Monoclinic CaBiSn2 from first principles

CaBiSn2 was modelled from CaPbSn2 (P2/m; itself made from CaSn3 by substitution) by replacing Pb by Bi.

VASP relaxed the cell in PBE, with PBE PAW potentials (Ca_sv, Sn_d, Bi_d), a 450 eV cutoff, Gaussian smearing of 0.1 eV. A copy was also relaxed with the machine-learned potential PET-MAD-S 1.6.

Computing times, on virtual CPUs of a shared server
Method | k-points | One run
PBE (VASP) | 5×6×3 | 2.6 min on 6 CPUs
r2SCAN+rVV10 (VASP) | 5×6×3 | 4.5 min on 8 CPUs
PET-MAD-S 1.6 | n/a | under 1 s on 1 CPU
One run is the wall time to compute the 12-atom cell from scratch, at fixed geometry with those k-points, plus any analysis of its bands, orbitals and charges, which differs between methods.

The density of states is a broadened average over interpolated bands, and can be 20% or more from the value at the Fermi level itself.

Property | Method and value
Formation energy (eV/atom) | PBE gives −0.372, PET-MAD-S 1.6 gives −0.365
Volume per atom (Å³) | PBE gives 28.78, PET-MAD-S 1.6 gives 27.97
Bulk modulus (GPa) | PET-MAD-S 1.6 gives 45
Density of states within 0.4 eV of E_F (states/eV per atom) | PBE gives 0.54

It has no band gap in PBE, and the states at the Fermi level are mainly Sn p and Bi p.

At 0 K, PET-MAD-S 1.6 finds no imaginary vibration in a supercell of 48 atoms.

The crystal is monoclinic (P2/m). Its primitive cell in POSCAR format:
CaBiSn2
1.0
6.8507 0 0.1295
0 4.9118 0
-3.2304 0 10.2037
Ca Sn Bi
3 6 3
Direct
0 0 0
0.3281 0 0.6649
0.6719 0 0.3351
0.334 0.5 0.1803
0.666 0.5 0.8197
0.5 0.5 0.5
0.8232 0 0.6603
0 0.5 0.5
0.1768 0 0.3397
0.1616 0.5 0.8307
0.5 0 0
0.8384 0.5 0.1693